Relaxed structures: Mg5Pd4Ni

Films of Mg5Pd4Ni were cut with (110) or (101) faces. Each has the bulk's composition, and bare surfaces. Indices refer to the conventional cell of the ordered crystal (P4/mmm). On the cubic axes of the simpler crystal in which Ni and Pd aren't told apart, (110) is of the type {110} and (101) is of the type {510}. The in-plane lattice was held at the bulk's, and all atoms relaxed.

The (110) surface of Mg5Pd4Ni (P4/mmm), 8.5 Å film, relaxed in r2SCAN:
40
Lattice="16.5826 0 0 0 4.2943 0 0 0 19.3563" pbc="T T F"
Mg 0 2.147 6.291
Mg 3.365 2.147 6.29
Mg 6.698 2.147 6.308
Mg 9.884 2.147 6.308
Mg 13.218 2.147 6.29
Pd 1.683 0 6.579
Pd 5.061 0 6.601
Pd 11.521 0 6.601
Pd 14.899 0 6.579
Ni 8.291 0 6.77
Ni 8.291 2.147 8.4
Mg 0 0 8.625
Mg 3.357 0 8.627
Mg 13.226 0 8.627
Pd 1.682 2.147 8.559
Pd 5.037 2.147 8.561
Pd 11.546 2.147 8.561
Pd 14.901 2.147 8.559
Mg 6.72 0 8.688
Mg 9.863 0 8.688
Mg 0 2.147 10.731
Mg 3.357 2.147 10.729
Mg 6.72 2.147 10.669
Mg 9.863 2.147 10.669
Mg 13.226 2.147 10.729
Pd 1.682 0 10.797
Pd 5.037 0 10.795
Pd 11.546 0 10.795
Pd 14.901 0 10.797
Ni 8.291 0 10.956
Ni 8.291 2.147 12.586
Pd 1.683 2.147 12.777
Pd 5.061 2.147 12.755
Pd 11.521 2.147 12.755
Pd 14.899 2.147 12.777
Mg 6.698 0 13.048
Mg 9.884 0 13.048
Mg 0 0 13.065
Mg 3.365 0 13.066
Mg 13.218 0 13.066

The (110) surface of Mg5Pd4Ni (P4/mmm), 8.5 Å film, relaxed in PBEsol:
40
Lattice="16.6695 0 0 0 4.2613 0 0 0 19.3563" pbc="T T F"
Mg 0 2.131 6.314
Mg 3.386 2.131 6.311
Mg 6.73 2.131 6.302
Mg 9.94 2.131 6.302
Mg 13.284 2.131 6.311
Pd 1.694 0 6.62
Pd 5.091 0 6.635
Pd 11.578 0 6.635
Pd 14.975 0 6.62
Ni 8.335 0 6.788
Ni 8.335 2.131 8.365
Mg 0 0 8.64
Mg 3.382 0 8.642
Mg 13.288 0 8.642
Pd 1.694 2.131 8.567
Pd 5.074 2.131 8.568
Pd 11.596 2.131 8.568
Pd 14.975 2.131 8.567
Mg 6.765 0 8.698
Mg 9.904 0 8.698
Mg 0 2.131 10.716
Mg 3.382 2.131 10.714
Mg 6.765 2.131 10.658
Mg 9.904 2.131 10.658
Mg 13.288 2.131 10.714
Pd 1.694 0 10.789
Pd 5.074 0 10.788
Pd 11.596 0 10.788
Pd 14.975 0 10.789
Ni 8.335 0 10.991
Ni 8.335 2.131 12.569
Pd 1.694 2.131 12.737
Pd 5.091 2.131 12.722
Pd 11.578 2.131 12.722
Pd 14.975 2.131 12.737
Mg 0 0 13.042
Mg 3.386 0 13.045
Mg 13.284 0 13.045
Mg 6.73 0 13.054
Mg 9.94 0 13.054

The (101) surface of Mg5Pd4Ni (P4/mmm), 11.8 Å film, relaxed in r2SCAN:
40
Lattice="16.858 0 0 0 3.0366 0 0 0 24.256" pbc="T T F"
Pd 1.6 1.518 6.47
Mg 9.471 0 6.601
Mg 13.019 0 7.075
Pd 5.153 1.518 7.145
Mg 16.496 0 7.428
Ni 7.864 1.518 7.908
Mg 3.083 0 8.033
Pd 11.086 1.518 8.149
Pd 14.569 1.518 8.653
Mg 6.113 0 8.995
Pd 1.031 1.518 9.268
Mg 9.236 0 9.521
Mg 12.605 0 9.981
Pd 4.111 1.518 10.074
Mg 15.928 0 10.527
Ni 7.4 1.518 10.712
Mg 2.169 0 11.213
Pd 10.709 1.518 11.237
Pd 14.017 1.518 11.778
Mg 5.552 0 11.853
Mg 8.724 0 12.403
Pd 0.26 1.518 12.478
Mg 12.107 0 13.043
Pd 3.567 1.518 13.019
Ni 6.876 1.518 13.544
Mg 15.207 0 13.729
Pd 10.166 1.518 14.182
Mg 1.672 0 14.275
Mg 5.041 0 14.735
Pd 13.246 1.518 14.988
Mg 8.164 0 15.261
Pd 16.565 1.518 15.603
Pd 3.19 1.518 16.107
Mg 11.193 0 16.223
Ni 6.413 1.518 16.348
Mg 14.638 0 16.828
Pd 9.124 1.518 17.11
Mg 1.258 0 17.181
Mg 4.805 0 17.655
Pd 12.676 1.518 17.786

The (101) surface of Mg5Pd4Ni (P4/mmm), 11.8 Å film, relaxed in PBEsol:
40
Lattice="16.9395 0 0 0 3.0132 0 0 0 24.256" pbc="T T F"
Pd 1.549 1.507 6.493
Mg 9.514 0 6.646
Mg 13.046 0 7.103
Pd 5.228 1.507 7.202
Mg 16.531 0 7.439
Ni 7.865 1.507 7.909
Mg 3.111 0 7.992
Pd 11.118 1.507 8.219
Pd 14.617 1.507 8.677
Mg 6.15 0 9.064
Pd 1.048 1.507 9.251
Mg 9.234 0 9.55
Mg 12.684 0 10.002
Pd 4.084 1.507 10.056
Mg 16.018 0 10.511
Ni 7.415 1.507 10.814
Mg 2.154 0 11.212
Pd 10.79 1.507 11.231
Mg 5.501 0 11.845
Pd 14.115 1.507 11.781
Mg 8.844 0 12.411
Pd 0.231 1.507 12.475
Mg 12.191 0 13.044
Pd 3.556 1.507 13.024
Ni 6.931 1.507 13.442
Mg 15.267 0 13.745
Pd 10.261 1.507 14.199
Mg 1.661 0 14.254
Mg 5.112 0 14.706
Pd 13.298 1.507 15.005
Mg 8.196 0 15.192
Pd 16.668 1.507 15.579
Pd 3.227 1.507 16.037
Mg 11.235 0 16.264
Ni 6.48 1.507 16.347
Mg 14.754 0 16.817
Pd 9.118 1.507 17.054
Mg 1.299 0 17.153
Mg 4.832 0 17.61
Pd 12.796 1.507 17.762
